Relaxed structures: WN

Films of WN with (10-10) faces were cut to different thicknesses. Each has the bulk's composition, and bare surfaces. The in-plane lattice was held at the bulk's, and all atoms relaxed.

The (10-10) surface of WN (P63mc), 5.0 Å film, relaxed in LDA:
8
Lattice="2.8721 0 0 0 6.3559 0 0 0 16.3163" pbc="T T F"
N 0 2.891 6.454
N 1.436 6.069 6.454
W 0 1.082 7.016
W 1.436 4.26 7.016
W 1.436 1.082 9.301
W 0 4.26 9.301
N 1.436 2.891 9.863
N 0 6.069 9.863

The (10-10) surface of WN (P63mc), 7.5 Å film, relaxed in LDA:
12
Lattice="2.8721 0 0 0 6.3559 0 0 0 18.8036" pbc="T T F"
N 1.436 6.196 6.475
W 1.436 4.306 6.679
N 0 2.892 7.147
W 0 0.946 7.395
W 0 4.144 8.941
N 0 6.145 9.028
N 1.436 2.967 9.775
W 1.436 0.967 9.863
W 1.436 4.124 11.408
N 1.436 6.07 11.657
W 0 1.128 12.124
N 0 3.018 12.329

The (10-10) surface of WN (P63mc), 9.9 Å film, relaxed in LDA:
16
Lattice="2.8721 0 0 0 6.3559 0 0 0 21.2908" pbc="T T F"
N 0 2.541 6.344
N 1.436 5.778 6.497
W 1.436 3.874 6.881
W 0 0.763 7.106
N 0 0.019 8.99
W 0 4.412 9.118
W 1.436 1.457 9.531
N 1.436 3.402 10.145
N 1.436 0.224 11.146
W 1.436 4.635 11.76
W 0 1.234 12.173
N 0 3.197 12.3
W 0 3.941 14.185
W 1.436 0.696 14.41
N 1.436 2.6 14.794
N 0 5.719 14.946
